Computed properties of ZnPtO3 (Cmmm)

ZnPtO3 was built from CuPtO3 (Cmmm) by replacing Cu by Zn.

How was it computed?
VASP relaxed the cell in r2SCAN, with PBE PAW potentials (O, Zn, Pt), a 520 eV cutoff, Gaussian smearing of 0.1 eV. That geometry also served for the hybrid HSE06 (VASP). A copy was also relaxed with PBEsol (VASP).

Computing times, on virtual CPUs of a shared Intel Xeon server
Method | k-points | One run
r2SCAN (VASP) | 6×6×11 | 1.7 min on 8 CPUs
PBEsol (VASP) | 6×6×11 | 2.6 min on 1 CPU
r2SCAN-L (VASP) | 6×6×11 | 89 s on 4 CPUs
TPSS (VASP) | 6×6×11 | 4.7 min on 4 CPUs
HSE06 (VASP) | 4×4×6 | 26 min on 16 CPUs
One run is the wall time to compute the 10-atom cell from scratch, at fixed geometry with those k-points, plus any analysis of its bands, orbitals and charges, which differs between methods.

Spin-orbit coupling is left out of the properties listed below, though the crystal holds Pt. Optical values are for the mean permittivity over polarisations, from direct transitions, broadened by 0.1 eV or more, and lack excitons, local fields and phonons. They have a k-mesh of their own (8×8×16), which can leave them a few per cent off. For HSE06 they come from the transitions of r2SCAN, all moved by the difference between the direct gaps, which can jump by a few tenths of an eV where that gap changes its k-point or its bands. The onset of absorption is not the band gap. In tests on known crystals, it was typically 23% too low in PBEsol and 8% too low in r2SCAN, but 9% too high with the hybrid HSE06. In tests on transparent crystals, the index at 589 nm was typically 11% too high in PBEsol and 6% too high in r2SCAN, and 3 or 4% off with the hybrid HSE06.

Where are the atoms?
The crystal is orthorhombic (Cmmm). Its primitive cell in POSCAR format:
ZnPtO3
1.0
3.5324 -5.0046 0
3.5324 5.0046 0
0 0 3.1554
O Zn Pt
6 2 2
Direct
0.8524 0.1476 0.5
0.1476 0.8524 0.5
0.8339 0.5769 0
0.1661 0.4231 0
0.5769 0.8339 0
0.4231 0.1661 0
0 0 0
0.5 0.5 0
0 0.5 0.5
0.5 0 0.5

What does the calculation predict?
Band gap (eV): r2SCAN gives 0.51, HSE06 gives 1.84, PBEsol gives 0.13
Formation energy (eV/atom): r2SCAN gives −0.975, PBEsol gives −0.889
Volume per atom (Å³): r2SCAN gives 11.16, PBEsol gives 11.05
Onset of strong absorption (10 per μm), in eV: r2SCAN gives 2.49, HSE06 gives 3.60, PBEsol gives 2.20
Reflectance at 589 nm (%): r2SCAN gives 25.9, HSE06 gives 19.6, PBEsol gives 28.9
Refractive index at 589 nm: r2SCAN gives 3.06, HSE06 gives 2.59, PBEsol gives 3.27

In r2SCAN the gap is indirect; the valence edge is mainly O p and Pt d; the conduction edge is mainly Pt d.

What is known of its stability?
At 0 K, the machine-learned potential MACE-MPA-0 finds almost no stiffness against one strain.